Monoclinic ScZrCoGe2 from first principles

The starting structure is a calculated one from the Open Quantum Materials Database.

Method
Structure relaxed by r2SCAN in our DFT code. Relaxed separately: PBEsol (our DFT code), the machine-learned potential PET-OMat-S and the hybrid HSE06 (our DFT code).

Computing times, on virtual CPUs of a shared AMD EPYC server
Method | k-points | One run
r2SCAN (our DFT code) | 9×9×4 | 2.1 min on 1 CPU
r2SCAN (VASP) | 9×9×4 | not given
PBEsol (our DFT code) | 9×9×4 | 79 s on 1 CPU
v2-sregTM (VASP) | 9×9×4 | not given
r2SCAN+rVV10 (our DFT code) | 9×9×4 | 52 s on 2 CPUs
HSE06 (our DFT code) | 9×9×4 | 69 s on 8 CPUs
HISS (our DFT code) | 9×9×4 | 76 s on 8 CPUs
PET-OMat-S | n/a | under 1 s on 1 CPU
One run is the wall time to compute the 10-atom cell from scratch, at fixed geometry with those k-points, plus any analysis of its bands, orbitals and charges, which differs between methods.

The properties listed below are for a state with no moment on Co. HSE06 tends to make a metal's bands too wide and its moments too large, so a GGA is often nearer to measurement. The density of states is a broadened average over interpolated bands, and can be 20% or more from the value at the Fermi level itself. The k-mesh alone can make changes of about 3% in the density of states, so its trend here is hardly resolved.

Structure
{"space_group": "C2/m (No. 12)", "abc_angstrom": [10.018, 3.966, 9.562], "angles": [90, 118.4, 90], "sites": [["Sc", "4i", 0.0027, 0, 0.3307], ["Co", "4i", 0.277, 0, 0.6249], ["Ge", "4i", 0.3525, 0, 0.4251], ["Ge", "4i", 0.4829, 0, 0.1289], ["Zr", "4i", 0.1828, 0, 0.0997]]}

Stability
At 0 K, PBEsol finds no imaginary vibration at the zone centre.

Properties
Property | r2SCAN | PBEsol | PET-OMat-S | HSE06
Formation energy (eV/atom) | −0.768 | −0.835 | −0.745 | −0.723
Bulk modulus (GPa) | n/a | 140 | 124 | n/a
Density of states within 0.4 eV of E_F (states/eV per atom) | 0.56 | 0.62 | n/a | 0.32
Shear modulus (GPa) | n/a | 82 | 69 | n/a